Relaxed structures: CuGaO2

The amount of Te in CuGaO2 was varied, by putting it in place of one Cu atom in cells of 28 and 16 atoms. In each cell the atoms and the lattice relaxed.

Te substituting for Cu in CuGaO2 (R-3m), 14.3% Te, spin-polarized, relaxed in r2SCAN (VASP):
{"group": "R-3", "cell": {"a": 7.866, "c": 17.641}, "sites": [["Cu", "18f", 0.0561, 0.2475, 0.6659], ["Ga", "3b", 0, 0, 0.5], ["Ga", "18f", 0.0479, 0.2408, 0.1724], ["O", "6c", 0, 0, 0.1198], ["O", "18f", 0.0487, 0.2437, 0.7732], ["O", "18f", 0.0506, 0.2385, 0.5583], ["Te", "3a", 0, 0, 0]]}

Te substituting for Cu in CuGaO2 (R-3m), 14.3% Te, spin-polarized, relaxed in PBEsol (VASP) (doubtful):
{"group": "R-3", "cell": {"a": 7.865, "c": 17.582}, "sites": [["Cu", "18f", 0.0583, 0.8063, 0.6657], ["Ga", "3b", 0, 0, 0.5], ["Ga", "18f", 0.0478, 0.8071, 0.1731], ["O", "6c", 0, 0, 0.1202], ["O", "18f", 0.049, 0.8045, 0.7726], ["O", "18f", 0.0512, 0.8124, 0.5586], ["Te", "3a", 0, 0, 0]]}

Te substituting for Cu in CuGaO2 (R-3m), 25% Te, relaxed in r2SCAN (VASP):
{"group": "R-3m", "cell": {"a": 5.93, "c": 18.058}, "sites": [["Cu", "9e", 0, 0.5, 0], ["Ga", "3b", 0, 0, 0.5], ["Ga", "9d", 0, 0.5, 0.5], ["O", "6c", 0, 0, 0.1162], ["O", "18h", 0.0014, 0.5007, 0.1082], ["Te", "3a", 0, 0, 0]]}

Te substituting for Cu in CuGaO2 (R-3m), 25% Te, relaxed in PBEsol (VASP):
{"group": "R-3m", "cell": {"a": 5.926, "c": 18.011}, "sites": [["Cu", "9e", 0, 0.5, 0], ["Ga", "3b", 0, 0, 0.5], ["Ga", "9d", 0, 0.5, 0.5], ["O", "6c", 0, 0, 0.1165], ["O", "18h", 0.0016, 0.5008, 0.1076], ["Te", "3a", 0, 0, 0]]}
